Crystal record: RhAl2Cu2 (P4/m)

RhAl2Cu2 was derived from RhCu4 (I4/m) by making a 1 + 1 superlattice of Cu and Al (001) planes.

The geometry is from r2SCAN (VASP, 500 eV cutoff) under symmetry constraints. Values from the machine-learned potential MACE-MPA-0 and BEEF-vdW (VASP) follow a separate relaxation.

Computing times, on virtual CPUs of a shared AMD EPYC server
Method | k-points | One run
r2SCAN (VASP) | 8×5×5 | not given
r2SCAN (GPAW) | 8×5×5 | 6.5 min on 8 CPUs
BEEF-vdW (VASP) | 8×5×5 | not given
MS2 (VASP) | 8×5×5 | not given
MACE-MPA-0 | n/a | under 1 s on 1 CPU
One run is the wall time to compute the 10-atom cell from scratch, at fixed geometry with those k-points, plus any analysis of its bands, orbitals and charges, which differs between methods.

BEEF-vdW is a GGA with nonlocal correlation for dispersion forces, fitted with surface chemistry in mind. The density of states is a broadened average over interpolated bands, and can be 20% or more from the value at the Fermi level itself.

Property | Method and value
Formation energy (eV/atom) | r2SCAN gives −0.461, MACE-MPA-0 gives −0.449, BEEF-vdW gives −0.422
Volume per atom (Å³) | r2SCAN gives 12.90, MACE-MPA-0 gives 13.07, BEEF-vdW gives 13.45
Bulk modulus (GPa) | MACE-MPA-0 gives 153
Density of states within 0.4 eV of E_F (states/eV per atom) | r2SCAN gives 0.36, BEEF-vdW gives 0.39

It has no band gap in r2SCAN, and the states at the Fermi level are mainly Rh d and Cu d.

At 0 K, MACE-MPA-0 finds no imaginary vibration in a supercell of 20 atoms.

The crystal is tetragonal, P4/m (No. 83), with a = 6.171 Å, c = 3.387 Å. Its sites are Al 4j (0.200, 0.383, 0); Cu 4k (0.309, 0.097, 1/2); Rh 1a (0, 0, 0), 1d (1/2, 1/2, 1/2).